Orthorhombic MgHg3SeTe3 from first principles

MgHg3SeTe3 was built from MgZn3STe3 (Amm2; itself made from ZnTe by substitution) by replacing Zn by Mn, then replacing S by Se, then replacing Mn by Hg.

How was it computed?
PBEsol: plane-wave DFT (our DFT code), gave the structure
HSE06: hybrid DFT (VASP), at the PBEsol geometry
PET-OMat-S: machine-learned potential, relaxed for itself

Computing times, on virtual CPUs of a shared AMD EPYC server
Method | k-points | One run
PBEsol (our DFT code) | 4×4×3 | 2.4 min on 2 CPUs
r2SCAN (our DFT code) | 4×4×3 | 60 s on 2 CPUs
LC-ωPBE (VASP) | 2×2×2 | not given
HSE06 (VASP) | 2×2×2 | not given
PET-OMat-S | n/a | under 1 s on 1 CPU
One run is the wall time to compute the 16-atom cell from scratch, at fixed geometry with those k-points, plus any analysis of its bands, orbitals and charges, which differs between methods. Semilocal runs correct the energies, forces and stresses of HSE06 (VASP) for a coarse k-mesh, and a single run's time leaves them out.

Spin-orbit coupling is left out of the properties listed below, though the crystal holds Hg and Te. The HSE06 k-mesh is coarse, which can put its gap about 0.1 eV off.

Where are the atoms?
data_MgHg3SeTe3
_symmetry_space_group_name_H-M 'Amm2'
_symmetry_Int_Tables_number 38
_cell_length_a 4.541
_cell_length_b 9.039
_cell_length_c 12.754
_cell_angle_alpha 90
_cell_angle_beta 90
_cell_angle_gamma 90
loop_
_atom_site_label
_atom_site_fract_x
_atom_site_fract_y
_atom_site_fract_z
Mg1 0 0 0.2483
Se1 0.5 0 0.6265
Hg1 0 0 0.7433
Hg2 0.5 0.2595 0.0037
Te1 0 0.2484 0.3742
Te2 0.5 0 0.126

Mg has 4 Te at 2.75 to 2.76 Å.

What is known of its stability?
At 0 K, PBEsol finds no imaginary vibration at the zone centre.

What does the calculation predict?
Property | Method and value
Band gap (eV) | PBEsol gives 0.00, HSE06 gives 0.30
Formation energy (eV/atom) | PBEsol gives −0.315, PET-OMat-S gives −0.338
Volume per atom (Å³) | PBEsol gives 32.72, PET-OMat-S gives 34.74
Bulk modulus (GPa) | PBEsol gives 42, PET-OMat-S gives 35
Harmonic-mean electron mass (m_e) | HSE06 gives 0.031
Harmonic-mean hole mass (m_e) | HSE06 gives 0.09

It has no band gap in PBEsol. Local-orbital LDA in the program CP2K has no result, as its relaxation didn't settle in 14 steps.